Tetragonal Ga3Al2N2Sb3 from first principles

This crystal was modelled from Ga3Al2N2P3 (I-4m2; itself made from GaP by substitution) by replacing P by Sb.

How was it computed?
Our DFT code relaxed the cell in r2SCAN, with our DFT code's soft PAW datasets, plane waves to 500 eV, Gaussian smearing of 0.1 eV. A copy was also relaxed with PBEsol (our DFT code) and the machine-learned potential PET-MAD-S 1.6.

Computing times, on virtual CPUs of a shared AMD EPYC server
Method | k-points | One run
r2SCAN (our DFT code) | 9×9×9 | 2.5 min on 1 CPU
r2SCAN (VASP) | 9×9×9 | not given
PBEsol (our DFT code) | 9×9×9 | 94 s on 1 CPU
mBEEF (VASP) | 9×9×9 | not given
r2SCAN+SOC (our DFT code) | 9×9×9 | 3 min on 2 CPUs
HSEsol (our DFT code) | 5×5×5 | 68 s on 4 CPUs
HSE06 (our DFT code) | 5×5×5 | 60 s on 4 CPUs
PET-MAD-S 1.6 | n/a | under 1 s on 1 CPU
One run is the wall time to compute the 10-atom cell from scratch, at fixed geometry with those k-points, plus any analysis of its bands, orbitals and charges, which differs between methods.

A machine-learned potential finds that this structure, once disturbed, distorts and gains at least 163 meV per atom. The density of states is a broadened average over interpolated bands, and can be 20% or more from the value at the Fermi level itself.

Where are the atoms?
{"space_group": "I-4m2 (No. 119)", "abc_angstrom": [3.794, 3.794, 28.037], "angles": [90, 90, 90], "sites": [["N", "4f", 0, 0.5, 0.1582], ["Al", "4e", 0, 0, 0.1858], ["Sb", "4f", 0.5, 0, 0.0609], ["Sb", "2d", 0.5, 0, 0.25], ["Ga", "4e", 0, 0, 0.3745], ["Ga", "2a", 0, 0, 0]]}

What is known of its stability?
At 0 K, PET-MAD-S 1.6 finds it unstable against strain.

What does the calculation predict?
Property | r2SCAN | PBEsol | PET-MAD-S 1.6
Formation energy (eV/atom) | −0.047 | −0.012 | −0.076
Volume per atom (Å³) | 20.17 | 19.94 | 20.09
Density of states at E_F (states/eV per atom) | 0.28 | 0.38 | n/a
Highest phonon at Γ (cm⁻¹) | n/a | 473 | 468

It has no band gap in r2SCAN.